Relaxed structures: V5W2Cr

Films of V5W2Cr with (100) faces were cut to different thicknesses. Each has the bulk's composition, and bare surfaces. Indices refer to the conventional cell of the ordered crystal (I4/mmm). On the tetragonal axes of the simpler crystal in which V and Cr aren't told apart, (100) is of the type {110}. The in-plane lattice was held at the bulk's, and all atoms relaxed.

The (100) surface of V5W2Cr (I4/mmm), 4.2 Å film, relaxed in r2SCAN:
16
Lattice="4.2686 0 0 0 11.9468 0 0 0 15.1156" pbc="T T F"
W 2.134 2.965 6.533
V 0 4.475 6.54
V 2.134 5.973 6.465
V 0 7.472 6.54
W 2.134 8.982 6.533
V 0 1.433 6.656
V 0 10.514 6.656
Cr 2.134 0 6.864
Cr 0 5.973 8.252
V 2.134 4.541 8.459
V 2.134 7.406 8.459
V 2.134 1.499 8.575
W 0 3.009 8.583
W 0 8.938 8.583
V 2.134 10.448 8.575
V 0 0 8.65

The (100) surface of V5W2Cr (I4/mmm), 4.2 Å film, relaxed in PBEsol:
16
Lattice="4.2382 0 0 0 11.8838 0 0 0 15.1156" pbc="T T F"
W 2.119 2.946 6.537
V 0 4.454 6.548
V 2.119 5.942 6.482
V 0 7.43 6.548
W 2.119 8.938 6.537
V 0 1.42 6.662
V 0 10.464 6.662
Cr 2.119 0 6.849
Cr 0 5.942 8.266
V 2.119 4.522 8.453
V 2.119 7.362 8.453
V 0 0 8.633
V 2.119 1.488 8.568
W 0 2.996 8.578
W 0 8.888 8.578
V 2.119 10.396 8.568

The (100) surface of V5W2Cr (I4/mmm), 6.3 Å film, relaxed in r2SCAN:
24
Lattice="4.2686 0 0 0 11.9468 0 0 0 17.2311" pbc="T T F"
V 0 1.437 6.528
W 2.134 2.992 6.491
V 0 4.509 6.55
V 2.134 5.973 6.506
V 0 7.438 6.55
W 2.134 8.955 6.491
V 0 10.51 6.528
Cr 2.134 0 6.657
V 0 0 8.616
V 2.134 1.465 8.616
W 0 2.978 8.616
V 2.134 4.526 8.616
Cr 0 5.973 8.616
V 2.134 7.421 8.616
W 0 8.969 8.616
V 2.134 10.481 8.616
Cr 2.134 0 10.574
V 0 1.437 10.703
W 2.134 2.992 10.74
V 0 4.509 10.681
V 2.134 5.973 10.726
V 0 7.438 10.681
W 2.134 8.955 10.74
V 0 10.51 10.703

The (100) surface of V5W2Cr (I4/mmm), 6.3 Å film, relaxed in PBEsol:
24
Lattice="4.2382 0 0 0 11.8838 0 0 0 17.2311" pbc="T T F"
V 0 1.427 6.541
W 2.119 2.974 6.504
V 2.119 5.942 6.539
W 2.119 8.91 6.504
V 0 10.457 6.541
V 0 4.489 6.56
V 0 7.395 6.56
Cr 2.119 0 6.666
V 0 0 8.616
V 2.119 1.455 8.616
W 0 2.964 8.616
V 2.119 4.499 8.616
Cr 0 5.942 8.616
V 2.119 7.384 8.616
W 0 8.92 8.616
V 2.119 10.429 8.616
Cr 2.119 0 10.565
V 0 1.427 10.691
W 2.119 2.974 10.727
V 0 4.489 10.671
V 2.119 5.942 10.692
V 0 7.395 10.671
W 2.119 8.91 10.727
V 0 10.457 10.691

The (100) surface of V5W2Cr (I4/mmm), 8.5 Å film, relaxed in r2SCAN:
32
Lattice="4.2686 0 0 0 11.9468 0 0 0 19.3467" pbc="T T F"
W 2.134 2.992 6.511
V 2.134 5.973 6.518
W 2.134 8.955 6.511
V 0 1.44 6.574
V 0 4.503 6.567
V 0 7.444 6.567
V 0 10.507 6.574
Cr 2.134 0 6.754
V 0 0 8.631
V 2.134 1.448 8.623
W 0 2.974 8.6
V 2.134 4.526 8.578
Cr 0 5.973 8.562
V 2.134 7.42 8.578
W 0 8.973 8.6
V 2.134 10.499 8.623
W 2.134 3 10.746
V 0 4.526 10.724
V 2.134 5.973 10.715
V 0 7.421 10.724
W 2.134 8.947 10.746
Cr 2.134 0 10.785
V 0 1.447 10.769
V 0 10.5 10.769
Cr 0 5.973 12.593
V 0 0 12.828
V 2.134 1.47 12.779
W 0 2.982 12.836
V 2.134 4.533 12.772
V 2.134 7.414 12.772
W 0 8.965 12.836
V 2.134 10.476 12.779

The (100) surface of V5W2Cr (I4/mmm), 8.5 Å film, relaxed in PBEsol:
32
Lattice="4.2382 0 0 0 11.8838 0 0 0 19.3467" pbc="T T F"
W 2.119 2.971 6.529
W 2.119 8.913 6.529
V 0 1.428 6.594
V 0 4.482 6.581
V 2.119 5.942 6.551
V 0 7.402 6.581
V 0 10.456 6.594
Cr 2.119 0 6.757
V 0 0 8.642
V 2.119 1.44 8.627
W 0 2.961 8.608
V 2.119 4.503 8.585
Cr 0 5.942 8.564
V 2.119 7.381 8.585
W 0 8.923 8.608
V 2.119 10.444 8.627
W 2.119 2.981 10.738
V 0 4.502 10.72
V 2.119 5.942 10.705
V 0 7.382 10.72
W 2.119 8.903 10.738
Cr 2.119 0 10.783
V 0 1.439 10.762
V 0 10.445 10.762
Cr 0 5.942 12.59
V 0 0 12.796
V 2.119 1.46 12.766
W 0 2.971 12.818
V 2.119 4.514 12.753
V 2.119 7.37 12.753
W 0 8.913 12.818
V 2.119 10.424 12.766

The (100) surface of V5W2Cr (I4/mmm), 10.6 Å film, relaxed in r2SCAN:
40
Lattice="4.2686 0 0 0 11.9468 0 0 0 21.4622" pbc="T T F"
W 2.134 2.996 6.493
V 2.134 5.973 6.522
W 2.134 8.951 6.493
V 0 1.445 6.551
V 0 4.501 6.56
V 0 7.445 6.56
V 0 10.502 6.551
Cr 2.134 0 6.709
V 0 0 8.612
V 2.134 1.455 8.613
W 0 2.976 8.595
V 2.134 4.53 8.589
Cr 0 5.973 8.6
V 2.134 7.417 8.589
W 0 8.971 8.595
V 2.134 10.492 8.613
Cr 2.134 0 10.731
V 0 1.437 10.731
W 2.134 3.014 10.731
V 0 4.545 10.731
V 2.134 5.973 10.731
V 0 7.402 10.731
W 2.134 8.933 10.731
V 0 10.51 10.731
V 0 0 12.85
V 2.134 1.455 12.849
V 2.134 10.492 12.849
W 0 2.976 12.868
V 2.134 4.53 12.873
Cr 0 5.973 12.862
V 2.134 7.417 12.873
W 0 8.971 12.868
Cr 2.134 0 14.753
V 0 1.445 14.911
V 0 4.501 14.902
V 2.134 5.973 14.94
V 0 7.445 14.902
V 0 10.502 14.911
W 2.134 2.996 14.969
W 2.134 8.951 14.969

The (100) surface of V5W2Cr (I4/mmm), 10.6 Å film, relaxed in PBEsol:
40
Lattice="4.2382 0 0 0 11.8838 0 0 0 21.4622" pbc="T T F"
W 2.119 2.975 6.514
W 2.119 8.909 6.514
V 0 1.434 6.577
V 0 4.481 6.579
V 2.119 5.942 6.559
V 0 7.403 6.579
V 0 10.45 6.577
Cr 2.119 0 6.719
V 0 0 8.628
V 2.119 1.447 8.622
W 0 2.964 8.608
V 2.119 4.506 8.603
Cr 0 5.942 8.609
V 2.119 7.378 8.603
W 0 8.92 8.608
V 2.119 10.437 8.622
Cr 2.119 0 10.731
V 0 1.428 10.731
W 2.119 2.991 10.731
V 0 4.52 10.731
V 2.119 5.942 10.731
V 0 7.364 10.731
W 2.119 8.893 10.731
V 0 10.456 10.731
V 0 0 12.834
V 2.119 1.447 12.84
V 2.119 10.437 12.84
W 0 2.964 12.854
V 2.119 4.506 12.859
Cr 0 5.942 12.854
V 2.119 7.378 12.859
W 0 8.92 12.854
Cr 2.119 0 14.743
V 0 1.434 14.885
W 2.119 2.975 14.948
V 0 4.481 14.884
V 2.119 5.942 14.903
V 0 7.403 14.884
W 2.119 8.909 14.948
V 0 10.45 14.885
